Relaxed structures from a DFT study of Be on In's site in InP (F-43m)

They can include metastable forms, forms that only their symmetry keeps from distorting, and reference structures, such as a clean host or a free molecule. Many lattices were held, and may come from another functional.

A supercell with the defect (1 Be, 31 In and 32 P atoms, charge -1), relaxed in r2SCAN:
64
Lattice="0 11.8937 0 -11.8937 0 0 0 0 11.8937" pbc="T T T"
Be -0.001 -0.001 0.001
In -8.995 2.899 0.027
In -5.948 5.946 0.001
In -0.001 5.944 0.001
In -2.9 8.993 0.026
In -5.948 11.892 0.001
P -10.578 1.315 1.313
P -1.313 10.581 1.313
P -4.449 1.485 1.483
P -7.458 4.436 1.47
P -1.483 4.45 1.483
P -10.409 7.444 1.483
P -4.433 7.46 1.469
P -7.443 10.411 1.483
In -8.994 0.025 2.901
In -11.869 2.899 2.901
In -0.026 8.993 2.9
In -2.9 11.868 2.9
In -5.951 2.965 2.967
In -8.929 5.942 2.967
In -2.967 5.95 2.967
In -5.944 8.927 2.967
P -7.458 1.472 4.434
P -1.483 1.485 4.449
P -10.422 4.436 4.434
P -1.469 7.46 4.433
P -10.408 10.411 4.449
P -4.433 10.424 4.433
P -4.457 4.459 4.457
P -7.435 7.437 4.457
In -8.929 2.965 5.945
In -5.948 5.946 5.948
In -0.001 5.946 5.948
In -2.967 8.927 5.944
In -5.948 11.892 5.948
In -0.001 11.892 5.948
In -2.967 2.965 5.951
In -8.929 8.927 5.952
P -10.409 1.485 7.443
P -7.435 4.459 7.435
P -4.457 7.437 7.434
P -1.483 10.411 7.443
P -4.434 1.472 7.458
P -1.47 4.436 7.458
P -10.422 7.46 7.458
P -7.459 10.424 7.459
In -5.944 2.965 8.929
In -8.929 5.95 8.929
In -2.967 5.943 8.929
In -5.952 8.927 8.929
In -2.901 0.025 8.994
In -0.027 2.899 8.994
In -11.869 8.993 8.995
In -8.995 11.868 8.995
P -7.442 1.485 10.409
P -4.434 4.436 10.422
P -10.409 4.45 10.408
P -1.483 7.444 10.409
P -7.458 7.46 10.422
P -4.449 10.411 10.408
P -1.314 1.315 10.578
P -10.579 10.581 10.579
In -2.901 2.899 11.868
In -8.995 8.993 11.869

A supercell with the defect (1 Be, 107 In and 108 P atoms, charge -1), relaxed in r2SCAN:
216
Lattice="0 17.8406 0 -17.8406 0 0 0 0 17.8406" pbc="T T T"
In -11.91 0 0
In -5.93 0 0
In -14.951 2.889 0.027
In -8.921 2.968 0
In -11.92 5.921 0.004
In 0 5.93 0
In -14.873 8.92 0
In -8.92 8.92 0
In -2.968 8.92 0
In -5.92 11.92 0.003
In 0 11.91 0
In -8.92 14.873 0
In -2.888 14.952 0.026
P -16.533 1.307 1.31
P -1.305 16.536 1.305
P -10.412 1.485 1.485
P -4.444 1.483 1.483
P -13.422 4.419 1.47
P -1.483 4.444 1.483
P -7.429 4.455 1.485
P -16.356 7.429 1.485
P -10.417 7.423 1.479
P -4.455 7.429 1.485
P -13.385 10.411 1.485
P -7.422 10.418 1.479
P -1.485 10.412 1.485
P -16.358 13.397 1.483
P -10.411 13.385 1.485
P -4.418 13.423 1.469
P -13.397 16.357 1.483
P -7.429 16.356 1.485
In -14.951 0.025 2.89
In -17.815 2.89 2.89
In -0.026 14.952 2.888
In -2.888 17.815 2.888
In -8.92 0 2.968
In -11.913 2.967 2.968
In -5.933 2.964 2.964
In -14.874 5.928 2.968
In -8.922 5.942 2.968
In -2.964 5.933 2.964
In -11.898 8.919 2.968
In -5.942 8.922 2.967
In 0 8.92 2.968
In -14.877 11.908 2.964
In -8.918 11.898 2.967
In -2.967 11.913 2.967
In -11.907 14.877 2.964
In -5.928 14.874 2.967
P -13.422 1.47 4.419
P -1.483 1.483 4.444
P -16.371 4.419 4.419
P -1.469 13.423 4.418
P -16.357 16.357 4.444
P -4.418 16.371 4.418
P -7.429 1.485 4.455
P -10.413 4.454 4.454
P -4.458 4.458 4.458
P -13.387 7.428 4.454
P -7.433 7.433 4.456
P -1.485 7.429 4.455
P -16.355 10.411 4.455
P -10.407 10.408 4.456
P -4.453 10.413 4.453
P -13.382 13.383 4.458
P -7.427 13.387 4.453
P -10.411 16.355 4.455
In -11.92 0.003 5.921
In 0 0 5.93
In -14.873 2.967 5.929
In -8.922 2.967 5.942
In -2.964 2.964 5.933
In -17.837 5.921 5.921
In -11.897 5.943 5.943
In -5.944 5.944 5.944
In -14.873 8.919 5.942
In -8.92 8.92 5.944
In -2.967 8.922 5.942
In -11.897 11.897 5.944
In -5.943 11.898 5.943
In -0.003 11.92 5.92
In -14.877 14.877 5.933
In -8.918 14.873 5.942
In -2.967 14.874 5.928
In -5.92 17.837 5.92
P -16.356 1.485 7.429
P -10.417 1.479 7.423
P -4.455 1.485 7.429
P -13.387 4.454 7.428
P -7.433 4.456 7.433
P -1.485 4.455 7.429
P -16.361 7.423 7.423
P -10.408 7.432 7.432
P -4.456 7.433 7.433
P -13.384 10.408 7.433
P -7.432 10.409 7.432
P -1.479 10.418 7.423
P -16.355 13.386 7.429
P -10.407 13.385 7.433
P -4.453 13.387 7.427
P -13.385 16.355 7.429
P -7.422 16.362 7.422
P -1.485 16.356 7.429
In -14.873 0 8.92
In -8.92 0 8.92
In -2.968 0 8.92
In -11.899 2.967 8.919
In -5.942 2.967 8.922
In 0 2.968 8.921
In -14.873 5.942 8.919
In -8.92 5.943 8.92
In -2.968 5.942 8.922
In -11.897 8.92 8.92
In -5.944 8.92 8.92
In 0 8.92 8.92
In -14.873 11.898 8.922
In -8.92 11.897 8.92
In -2.967 11.898 8.918
In -11.898 14.873 8.922
In -5.942 14.873 8.918
In 0 14.873 8.92
P -13.386 1.485 10.412
P -7.423 1.479 10.417
P -1.485 1.485 10.412
P -16.355 4.455 10.412
P -10.408 4.456 10.408
P -4.454 4.454 10.413
P -13.385 7.433 10.408
P -7.432 7.432 10.408
P -1.479 7.423 10.417
P -16.361 10.417 10.417
P -10.408 10.408 10.408
P -4.456 10.408 10.407
P -13.387 13.387 10.413
P -7.433 13.385 10.407
P -1.485 13.385 10.411
P -16.355 16.355 10.412
P -10.417 16.361 10.417
P -4.455 16.355 10.411
In -5.921 0.003 11.92
In 0 0 11.91
In -14.877 2.963 11.908
In -8.919 2.967 11.899
In -2.968 2.967 11.912
In -11.897 5.943 11.897
In -5.943 5.943 11.897
In -0.004 5.921 11.92
In -14.873 8.921 11.899
In -8.92 8.92 11.897
In -2.968 8.919 11.898
In -17.837 11.92 11.92
In -11.898 11.897 11.898
In -5.944 11.897 11.897
In -14.874 14.873 11.912
In -8.922 14.873 11.898
In -2.964 14.877 11.907
In -11.92 17.837 11.92
P -16.358 1.482 13.398
P -10.412 1.485 13.386
P -4.419 1.47 13.422
P -1.47 4.418 13.422
P -13.383 4.458 13.383
P -7.428 4.454 13.387
P -16.355 7.429 13.386
P -10.408 7.433 13.385
P -4.454 7.428 13.387
P -13.387 10.413 13.387
P -7.433 10.408 13.384
P -1.485 10.411 13.385
P -16.371 13.422 13.422
P -10.413 13.387 13.387
P -4.458 13.383 13.382
P -13.422 16.37 13.422
P -7.429 16.355 13.385
P -1.483 16.358 13.397
In -8.92 0 14.873
In -11.908 2.963 14.877
In -5.929 2.967 14.873
In -14.877 5.932 14.877
In -8.919 5.942 14.873
In -2.967 5.928 14.873
In -11.899 8.921 14.874
In -5.942 8.919 14.873
In 0 8.92 14.873
In -14.873 11.912 14.873
In -8.922 11.898 14.873
In -2.964 11.908 14.877
In -11.912 14.873 14.874
In -5.933 14.877 14.877
In -2.89 0.025 14.951
In -0.027 2.889 14.951
In -17.816 14.951 14.951
In -14.951 17.813 14.951
P -13.398 1.482 16.358
P -7.429 1.485 16.356
P -16.358 4.442 16.358
P -4.419 4.419 16.37
P -10.412 4.455 16.355
P -13.386 7.429 16.356
P -7.423 7.423 16.361
P -1.485 7.429 16.355
P -16.355 10.412 16.355
P -10.417 10.417 16.361
P -4.455 10.411 16.355
P -13.422 13.421 16.371
P -7.429 13.386 16.355
P -1.483 13.397 16.358
P -10.412 16.355 16.355
P -4.444 16.357 16.357
P -1.31 1.307 16.533
P -16.533 16.531 16.533
Be -17.837 0.003 17.837
In -2.89 2.89 17.815
In -5.921 5.921 17.837
In -11.92 11.919 17.837
In -14.951 14.951 17.816

A supercell with the defect (1 Be, 31 In and 32 P atoms, charge -1), relaxed in HSE06 with r2SCAN's correction to the forces for the k-mesh:
64
Lattice="0 11.8446 0 -11.8446 0 0 0 0 11.8446" pbc="T T T"
In -8.957 2.888 0.025
In -5.924 5.921 0.001
In 0 5.92 0
In -2.89 8.954 0.026
In -5.923 11.843 0.001
Be -0.002 11.843 0.002
P -10.531 1.313 1.311
P -1.313 10.532 1.313
P -4.431 1.479 1.477
P -7.427 4.417 1.464
P -1.477 4.432 1.477
P -10.366 7.413 1.477
P -4.416 7.428 1.464
P -7.412 10.368 1.477
In -8.956 0.024 2.89
In -11.82 2.887 2.889
In -0.026 8.954 2.89
In -2.89 11.819 2.89
In -5.927 2.953 2.954
In -8.892 5.918 2.954
In -2.954 5.925 2.954
In -5.92 8.89 2.954
P -7.427 1.466 4.416
P -1.477 1.479 4.431
P -10.379 4.418 4.416
P -4.438 4.44 4.438
P -7.404 7.406 4.439
P -1.464 7.428 4.416
P -10.366 10.367 4.431
P -4.416 10.38 4.416
In -8.891 2.954 5.919
In -2.954 2.953 5.927
In -5.923 5.922 5.922
In -0.001 5.921 5.924
In -8.892 8.89 5.927
In -2.954 8.89 5.92
In -5.923 11.843 5.924
In 0 11.843 5.923
P -10.366 1.479 7.411
P -4.416 1.466 7.427
P -7.404 4.441 7.403
P -1.464 4.417 7.427
P -10.379 7.429 7.427
P -4.439 7.406 7.404
P -7.428 10.381 7.428
P -1.477 10.368 7.412
In -5.919 2.954 8.891
In -8.891 5.926 8.891
In -2.955 5.918 8.892
In -5.927 8.89 8.892
In -2.89 0.024 8.956
In -0.025 2.888 8.956
In -11.821 8.956 8.958
In -8.957 11.821 8.957
P -7.411 1.479 10.366
P -10.365 4.433 10.365
P -4.416 4.418 10.379
P -7.427 7.429 10.379
P -1.477 7.413 10.366
P -4.431 10.367 10.366
P -1.311 1.313 10.531
P -10.532 10.535 10.532
In -2.889 2.887 11.82
In -8.957 8.956 11.821

A supercell with the defect (1 Be, 31 In and 32 P atoms, charge -1), relaxed in PBEsol with r2SCAN's correction to the forces for the k-mesh:
64
Lattice="0 11.8636 0 -11.8636 0 0 0 0 11.8636" pbc="T T T"
In -5.932 0 0
In -8.975 2.888 0.03
In -5.932 5.931 0.001
In 0 5.931 0
In -2.889 8.974 0.028
P -10.562 1.301 1.301
P -1.297 10.566 1.297
P -4.437 1.481 1.479
P -7.441 4.423 1.464
P -1.479 4.439 1.479
P -10.383 7.426 1.48
P -4.42 7.444 1.464
P -7.424 10.385 1.479
In -8.975 0.025 2.891
In -11.839 2.888 2.89
In -0.028 8.974 2.889
In -2.889 11.836 2.889
In -5.938 2.957 2.959
In -8.907 5.925 2.96
In -2.959 5.935 2.959
In -5.928 8.904 2.959
P -7.442 1.466 4.421
P -1.48 1.481 4.437
P -10.398 4.422 4.42
P -4.445 4.447 4.445
P -7.417 7.418 4.445
P -1.464 7.444 4.42
P -10.383 10.384 4.437
P -4.42 10.4 4.42
In -5.932 -0.001 5.932
In 0 0 5.933
In -8.907 2.957 5.929
In -2.959 2.957 5.938
In -5.932 5.932 5.932
In 0 5.931 5.932
In -8.907 8.904 5.938
In -2.959 8.904 5.928
P -10.383 1.481 7.426
P -4.421 1.466 7.442
P -7.416 4.448 7.416
P -1.464 4.423 7.441
P -10.398 7.443 7.442
P -4.445 7.419 7.416
P -7.441 10.399 7.441
P -1.479 10.385 7.424
In -5.929 2.957 8.906
In -8.906 5.934 8.907
In -2.96 5.926 8.906
In -5.938 8.904 8.907
In -2.89 0.025 8.975
In -0.03 2.888 8.975
In -11.839 8.974 8.976
In -8.976 11.834 8.976
P -7.426 1.481 10.383
P -10.383 4.437 10.383
P -4.421 4.422 10.397
P -7.442 7.443 10.398
P -1.48 7.427 10.382
P -4.437 10.384 10.383
P -1.301 1.301 10.562
P -10.563 10.563 10.563
In -2.89 2.888 11.838
In -8.975 8.974 11.839
Be -11.862 0.002 11.862
